Cd3HgS3Te (Pc)

Cd3HgS3Te was built from Hg4S3Te (Pmn21) by replacing 75% of the Hg by Cd in an ordered pattern.

Our DFT code relaxed the cell in r2SCAN, with our DFT code's soft PAW datasets, plane waves to 500 eV, Gaussian smearing of 0.02 eV. That geometry also served for the hybrid HSE06 (VASP). A copy was also relaxed with PBEsol (our DFT code).

Computing times, on virtual CPUs of a shared AMD EPYC server
Method | k-points | One run
r2SCAN (our DFT code) | 3×4×4 | 83 s on 2 CPUs
PBEsol (our DFT code) | 3×4×4 | 2.1 min on 1 CPU
HSE06 (VASP) | 2×2×2 | not given
HISS (our DFT code) | 2×3×3 | 2 min on 2 CPUs
One run is the wall time to compute the 16-atom cell from scratch, at fixed geometry with those k-points, plus any analysis of its bands, orbitals and charges, which differs between methods. Semilocal runs correct the energies, forces and stresses of HISS (our DFT code) for a coarse k-mesh, and a single run's time leaves them out.

Spin-orbit coupling is left out of the properties listed below, though the crystal holds Hg and Te. The formation energy's elemental references include the S8 molecule.

The crystal is monoclinic, Pc (No. 7), with a = 6.996 Å, b = 7.414 Å, c = 11.043 Å, β = 129.2°. Its sites are S 2a (0.102, 0.176, 0.0021), 2a (0.344, 0.665, 0.2492), 2a (0.851, 0.334, 0.2540); Te 2a (0.598, 0.160, 0.4967); Cd 2a (0.008, 0.158, 0.5019), 2a (0.466, 0.197, 0.0024), 2a (0.194, 0.346, 0.2335); Hg 2a (0.724, 0.660, 0.2603).

Property | r2SCAN | HSE06 | PBEsol
Band gap (eV) | 1.00 | 1.51 | 0.53
Formation energy (eV/atom) | −0.609 | n/a | −0.463
Volume per atom (Å³) | 27.73 | n/a | 26.95
Bulk modulus (GPa) | n/a | n/a | 55
Harmonic-mean electron mass (m_e) | 0.107 | n/a | 0.066
Harmonic-mean hole mass (m_e) | 0.30 | n/a | 0.20

In r2SCAN the gap is direct; the valence edge is mainly S p and Te p; the conduction edge is mainly Cd s and S s. The hybrid HISS in our DFT code disagrees on the band gap, giving 1.94 eV.

At 0 K, r2SCAN finds no imaginary vibration at the zone centre.